Hexagonal PtAuGa from first principles

PtAuGa was derived from PtNiGa (P63/mmc) by replacing Ni by Au.

Structure relaxed by r2SCAN in our DFT code. Relaxed separately: PBEsol (our DFT code) and the machine-learned potential MACE-MPA-0.

Computing times, on virtual CPUs of a shared Intel Xeon server
Method | k-points | One run
r2SCAN (our DFT code) | 10×10×6 | 60 s on 1 CPU
r2SCAN (GPAW) | 10×10×6 | not given
PBEsol (our DFT code) | 10×10×6 | 46 s on 1 CPU
r2SCAN (our DFT code, second run) | 10×10×6 | 26 s on 1 CPU
TASK (VASP) | 10×10×6 | not given
HSE06 (our DFT code) | 8×8×5 | 52 s on 4 CPUs
MACE-MPA-0 | n/a | under 1 s on 1 CPU
One run is the wall time to compute the 6-atom cell from scratch, at fixed geometry with those k-points, plus any analysis of its bands, orbitals and charges, which differs between methods.

A machine-learned potential finds that this structure, once disturbed, distorts and gains at least 69 meV per atom. The density of states is a broadened average over interpolated bands, and can be 20% or more from the value at the Fermi level itself.

Formation energy (eV/atom): r2SCAN gives −0.233, PBEsol gives −0.257, MACE-MPA-0 gives −0.232
Volume per atom (Å³): r2SCAN gives 15.79, PBEsol gives 15.54, MACE-MPA-0 gives 16.25
Density of states at E_F (states/eV per atom): r2SCAN gives 0.32, PBEsol gives 0.34
Highest phonon at Γ (cm⁻¹): PBEsol gives 197, MACE-MPA-0 gives 182

It has no band gap in r2SCAN. It has none in HSE06 either.

At 0 K, PBEsol finds it unstable against strain.

The crystal is hexagonal (P63/mmc). Its primitive cell in POSCAR format:
PtAuGa
1.0
4.4082 0 0
-2.2041 3.8176 0
0 0 5.6302
Au Ga Pt
2 2 2
Direct
0.3333 0.6667 0.25
0.6667 0.3333 0.75
0.3333 0.6667 0.75
0.6667 0.3333 0.25
0 0 0
0 0 0.5